Crystal record: K2PbSSe (P21/m)

The starting structure is a calculated one from the Alexandria database (agm005001766).

Method
HSE06: hybrid DFT (our DFT code), gave the structure
r2SCAN: meta-GGA DFT (our DFT code), relaxed for itself
PET-OMat-S: machine-learned potential, relaxed for itself
r2SCAN+rVV10: meta-GGA DFT (VASP), at the HSE06 geometry

Computing times, on virtual CPUs of a shared AMD EPYC server
Method | k-points | One run
HSE06 (our DFT code) | 3×6×3 | 55 s on 4 CPUs
HSE06 (VASP) | 2×4×2 | not given
r2SCAN (our DFT code) | 3×6×3 | 66 s on 1 CPU
r2SCAN+rVV10 (VASP) | 3×6×3 | not given
MVS (VASP) | 3×6×3 | not given
HISS (our DFT code) | 2×4×2 | 93 s on 1 CPU
PET-OMat-S | n/a | under 1 s on 1 CPU
One run is the wall time to compute the 10-atom cell from scratch, at fixed geometry with those k-points, plus any analysis of its bands, orbitals and charges, which differs between methods. Semilocal runs correct the energies, forces and stresses of HSE06 (VASP) for a coarse k-mesh, and a single run's time leaves them out.

Spin-orbit coupling is left out of the properties listed below, though the crystal holds Pb. The formation energy's elemental references include the S8 molecule.

Structure
data_K2PbSSe
_symmetry_space_group_name_H-M 'P21/m'
_symmetry_Int_Tables_number 11
_cell_length_a 9.12
_cell_length_b 4.366
_cell_length_c 9.584
_cell_angle_alpha 90
_cell_angle_beta 103.97
_cell_angle_gamma 90
loop_
_atom_site_label
_atom_site_fract_x
_atom_site_fract_y
_atom_site_fract_z
S1 0.2143 0.25 0.6559
K1 0.1358 0.75 0.4026
K2 0.7038 0.25 0.0993
Se1 0.3659 0.25 0.18
Pb1 0.4915 0.25 0.6429

Properties
Band gap (eV): HSE06 gives 1.73, r2SCAN gives 1.48, r2SCAN+rVV10 gives 1.42
Formation energy (eV/atom): HSE06 gives −0.967, r2SCAN gives −1.072, PET-OMat-S gives −0.903
Volume per atom (Å³): HSE06 gives 37.03, r2SCAN gives 36.51, PET-OMat-S gives 37.88
Bulk modulus (GPa): PET-OMat-S gives 12
Harmonic-mean electron mass (m_e): r2SCAN gives 0.477
Harmonic-mean hole mass (m_e): r2SCAN gives 0.89

In HSE06 the gap is indirect.

Stability
At 0 K, PBEsol in our DFT code finds no imaginary vibration at the zone centre.